Tetragonal CuCoCrF6 from first principles

The starting structure is that of LiMnVF6 (P42nm), with Mn replaced by Cr, Li replaced by Cu, and V replaced by Co.

Method
VASP relaxed the atoms and the lattice in PBE+U, with PBE PAW potentials (F, Cr_pv, Co, Cu), a 520 eV cutoff, Gaussian smearing of 0.05 eV, U = 3.7 eV on Cr d, U = 3.32 eV on Co d and 5×5×3 k-points along the computed cell's own vectors. r2SCAN was run once at that geometry, with no U, from the same starting spins. Its potential for Cr has the 3p shell in the core. The spins are collinear and spin–orbit coupling is left out, so no moment has an orbital part. An atom's moment is the part within a sphere round it, so the atoms' moments needn't add up to the cell's. In a test, such moments on V to Ni lay typically 0.2 to 0.4 μB from measured ordered moments. In a test, a search of spin orders like the one below ended with antiparallel spins for three in four known antiferromagnets, and with parallel ones for seven in eight ferromagnets.

Computing times, on virtual CPUs of a shared Intel Xeon server
Method | k-points | Work | Runs | Total CPU time
PBE+U (VASP) | 5×5×3 | 1 cell of 18 atoms, relaxed | 6 | 4.3 h
r2SCAN (VASP) | 5×5×3 | 1 cell of 18 atoms, fixed geometry | 1 | 3.1 h
A total includes any relaxation, mostly from another method's geometry, and further runs for band edges, spin states, other properties or references, whose cells and meshes can differ.

The PBE+U formation energy is against the pure elements, each relaxed by the same method but with no U on Cr or Co. It includes the fitted corrections of Wang et al. (2021) that the Materials Project uses: −0.462 eV for each F, −1.999 eV for each Cr and −1.638 eV for each Co. In a test on known compounds, such values lay typically 0.05 eV per atom from measured enthalpies, and over 0.18 in one case of ten. It doesn't show whether the crystal is stable against other compounds.

Structure
The crystal is tetragonal (P42nm). Its 18-atom cell in fractional coordinates:
a, b, c = 4.816, 4.816, 9.616 Å; α, β, γ = 90°, 90°, 90°
F 0.2087 0.7913 0.5056
F 0.7913 0.2087 0.5056
F 0.7087 0.7087 0.0056
F 0.2913 0.2913 0.0056
F 0.186 0.814 0.8401
F 0.814 0.186 0.8401
F 0.686 0.686 0.3401
F 0.314 0.314 0.3401
F 0.8007 0.1993 0.1528
F 0.1993 0.8007 0.1528
F 0.3007 0.3007 0.6528
F 0.6993 0.6993 0.6528
Cr 0.5 0.5 0.4999
Cr 0 0 0.9999
Co 0.5 0.5 0.1648
Co 0 0 0.6648
Cu 0.5 0.5 0.8344
Cu 0 0 0.3344

Spin moments in μB, in the same order of atoms:
PBE+U: −0.03 −0.03 −0.03 −0.03 −0.04 −0.04 −0.04 −0.04 −0.03 −0.03 −0.03 −0.03 3.12 3.12 −2.78 −2.78 −0.20 −0.20
r2SCAN: −0.03 −0.03 −0.03 −0.03 −0.04 −0.04 −0.04 −0.04 −0.03 −0.03 −0.03 −0.03 3.08 3.08 −2.75 −2.75 −0.21 −0.21

Results
Property | Method and value
Net spin moment of the 18-atom cell | PBE+U gives 0.00 μB, r2SCAN gives 0.00 μB
Formation energy | PBE+U gives −2.377 eV/atom
Volume | PBE+U gives 12.39 Å³ per atom

In PBE+U the state given has antiparallel spins that cancel, and a gap at the computed k-points. Its spins started with sizes of 4 μB on Cr and 4 μB on Co. The crystal was first relaxed from a start with parallel spins, and two other patterns of signs were then tried at that geometry. The lower lay 2 meV per atom of Co or Cr below the first state, so it was relaxed in its turn and is the one given. The first had parallel spins, with a net moment of 12.00 μB for this cell. So small a difference leaves the true order open. The relaxation kept the symmetry of the atoms and their starting spins. Any distortions of under 0.02 Å were then averaged out.